Relaxed structures: PtCo3SnS2

A uniaxial stress strained PtCo3SnS2 along [0001]. Positive strain is tensile. Indices refer to the conventional cell of the ordered crystal (R-3m). The atoms and the rest of the lattice relaxed, so that the only stress is the imposed one.

PtCo3SnS2 (R-3m), -1.6% uniaxial strain along [0001], spin-polarized, relaxed in PBEsol (GPAW):
{"group": "R-3m", "cell": {"a": 5.204, "c": 12.897}, "sites": [["Co", "9d", 0, 0.5, 0.5], ["Pt", "3a", 0, 0, 0], ["S", "6c", 0, 0, 0.2838], ["Sn", "3b", 0, 0, 0.5]]}

PtCo3SnS2 (R-3m), -0.8% uniaxial strain along [0001], spin-polarized, relaxed in PBEsol (GPAW):
{"group": "R-3m", "cell": {"a": 5.19, "c": 13.002}, "sites": [["Co", "9d", 0, 0.5, 0.5], ["Pt", "3a", 0, 0, 0], ["S", "6c", 0, 0, 0.2834], ["Sn", "3b", 0, 0, 0.5]]}

PtCo3SnS2 (R-3m), +0.8% uniaxial strain along [0001], spin-polarized, relaxed in PBEsol (GPAW):
{"group": "R-3m", "cell": {"a": 5.163, "c": 13.212}, "sites": [["Co", "9d", 0, 0.5, 0.5], ["Pt", "3a", 0, 0, 0], ["S", "6c", 0, 0, 0.2827], ["Sn", "3b", 0, 0, 0.5]]}

PtCo3SnS2 (R-3m), +1.6% uniaxial strain along [0001], spin-polarized, relaxed in PBEsol (GPAW):
{"group": "R-3m", "cell": {"a": 5.151, "c": 13.317}, "sites": [["Co", "9d", 0, 0.5, 0.5], ["Pt", "3a", 0, 0, 0], ["S", "6c", 0, 0, 0.2823], ["Sn", "3b", 0, 0, 0.5]]}

PtCo3SnS2 (R-3m), +1.6% uniaxial strain along [0001], other dimensions held, spin-polarized, relaxed in PBEsol (GPAW):
{"group": "R-3m", "cell": {"a": 5.176, "c": 13.317}, "sites": [["Co", "9d", 0, 0.5, 0.5], ["Pt", "3a", 0, 0, 0], ["S", "6c", 0, 0, 0.2819], ["Sn", "3b", 0, 0, 0.5]]}
